Relaxed structures: InGaSe2

In InGaSe2, one Ga atom in 8 was replaced by Mg, Sn or Pb. All runs used one cell of 32 atoms, in which the atoms and the lattice relaxed.

Mg substituting for Ga in InGaSe2 (P-6m2), 1 in 8, spin-polarized, relaxed in PBE+D3(BJ) (GPAW):
{"group": "P3m1", "cell": {"a": 7.861, "c": 16.124}, "sites": [["Ga", "1a", 0, 0, 0.4276], ["Ga", "3d", 0.5021, 0.0042, 0.4222], ["Ga", "3d", 0.5032, 0.0064, 0.5757], ["In", "1b", "1/3", "2/3", 0.0865], ["In", "1b", "1/3", "2/3", 0.9142], ["In", "3d", 0.3335, 0.1668, 0.0853], ["In", "3d", 0.334, 0.167, 0.9128], ["Mg", "1a", 0, 0, 0.5929], ["Se", "1a", 0, 0, 0.168], ["Se", "1a", 0, 0, 0.8303], ["Se", "1b", "1/3", "2/3", 0.3567], ["Se", "1b", "1/3", "2/3", 0.6394], ["Se", "3d", 0.0013, 0.5007, 0.8304], ["Se", "3d", 0.3343, 0.1671, 0.3531], ["Se", "3d", 0.3496, 0.1748, 0.6465], ["Se", "3d", 0.5004, 0.0009, 0.1688]]}

Sn substituting for Ga in InGaSe2 (P-6m2), 1 in 8, relaxed in PBE+D3(BJ) (GPAW):
{"group": "P3m1", "cell": {"a": 7.854, "c": 16.31}, "sites": [["Ga", "1a", 0, 0, 0.4088], ["Ga", "3d", 0.0033, 0.5017, 0.4244], ["Ga", "3d", 0.0038, 0.5019, 0.5759], ["In", "1b", "1/3", "2/3", 0.0856], ["In", "1b", "1/3", "2/3", 0.9153], ["In", "3d", 0.3332, 0.1666, 0.9152], ["In", "3d", 0.3333, 0.1666, 0.0858], ["Se", "1a", 0, 0, 0.1684], ["Se", "1a", 0, 0, 0.8324], ["Se", "1b", "1/3", "2/3", 0.3551], ["Se", "1b", "1/3", "2/3", 0.6464], ["Se", "3d", 0.0002, 0.5001, 0.8325], ["Se", "3d", 0.0003, 0.5002, 0.1683], ["Se", "3d", 0.3408, 0.1704, 0.3537], ["Se", "3d", 0.3482, 0.1741, 0.6489], ["Sn", "1a", 0, 0, 0.5741]]}

Pb substituting for Ga in InGaSe2 (P-6m2), 1 in 8, spin-polarized, relaxed in PBE+D3(BJ) (GPAW):
{"group": "P3m1", "cell": {"a": 7.884, "c": 16.372}, "sites": [["Ga", "1a", 0, 0, 0.4025], ["Ga", "3d", 0.501, 0.002, 0.425], ["Ga", "3d", 0.5026, 0.0052, 0.5763], ["In", "1b", "1/3", "2/3", 0.0857], ["In", "1b", "1/3", "2/3", 0.9164], ["In", "3d", 0.3335, 0.1667, 0.9155], ["In", "3d", 0.3338, 0.1669, 0.0855], ["Pb", "1a", 0, 0, 0.5742], ["Se", "1a", 0, 0, 0.167], ["Se", "1a", 0, 0, 0.8339], ["Se", "1b", "1/3", "2/3", 0.3592], ["Se", "1b", "1/3", "2/3", 0.6407], ["Se", "3d", 0.0002, 0.5001, 0.1671], ["Se", "3d", 0.0012, 0.5006, 0.8344], ["Se", "3d", 0.3489, 0.1745, 0.3507], ["Se", "3d", 0.3616, 0.1808, 0.6521]]}
